ZrTa2WN4 (P4mm)

ZrTa2WN4 was modelled from ZrTa2NbN4 (P4mm; itself made from NbN by substitution) by replacing Nb by W.

VASP relaxed the cell in PBEsol, with PBE PAW potentials (N, Zr_sv, Ta_pv, W_sv), a 520 eV cutoff, Gaussian smearing of 0.1 eV. A copy was also relaxed with the machine-learned potential PET-MAD-S 1.6.

Computing times, on virtual CPUs of a shared server
Method | k-points | One run
PBEsol (VASP) | 12×12×4 | 3.7 min on 2 CPUs
r2SCAN (VASP) | 12×12×4 | 6.2 min on 4 CPUs
PET-MAD-S 1.6 | n/a | under 1 s on 1 CPU
One run is the wall time to compute the 8-atom cell from scratch, at fixed geometry with those k-points, plus any analysis of its bands, orbitals and charges, which differs between methods.

A machine-learned potential finds that this structure, once disturbed, distorts and gains at least 6 meV per atom. The density of states is a broadened average over interpolated bands, and can be 20% or more from the value at the Fermi level itself.

The crystal is tetragonal (P4mm). Its primitive cell in JSON:
{"lattice_angstrom": [[3.08, 0.0, 0.0], [0.0, 3.08, 0.0], [0.0, 0.0, 8.9952]], "species": ["N", "N", "N", "N", "Zr", "W", "Ta", "Ta"], "fractional": [[0.0, 0.0, 0.977], [0.5, 0.5, 0.2654], [0.0, 0.0, 0.4886], [0.5, 0.5, 0.7669], [0.0, 0.0, 0.2365], [0.5, 0.5, 0.0163], [0.5, 0.5, 0.512], [0.0, 0.0, 0.7373]]}

At 0 K, PET-MAD-S 1.6 finds it unstable, with imaginary vibration in a supercell of 32 atoms (down to 199i cm⁻¹).

Method | Formation energy (eV/atom) | Volume per atom (Å³) | Bulk modulus (GPa) | Density of states at E_F (states/eV per atom)
PBEsol | −1.048 | 10.67 | n/a | 0.46
PET-MAD-S 1.6 | −0.983 | 10.83 | 284 | n/a

It has no band gap in PBEsol, and the states at the Fermi level are mainly W d and Ta d.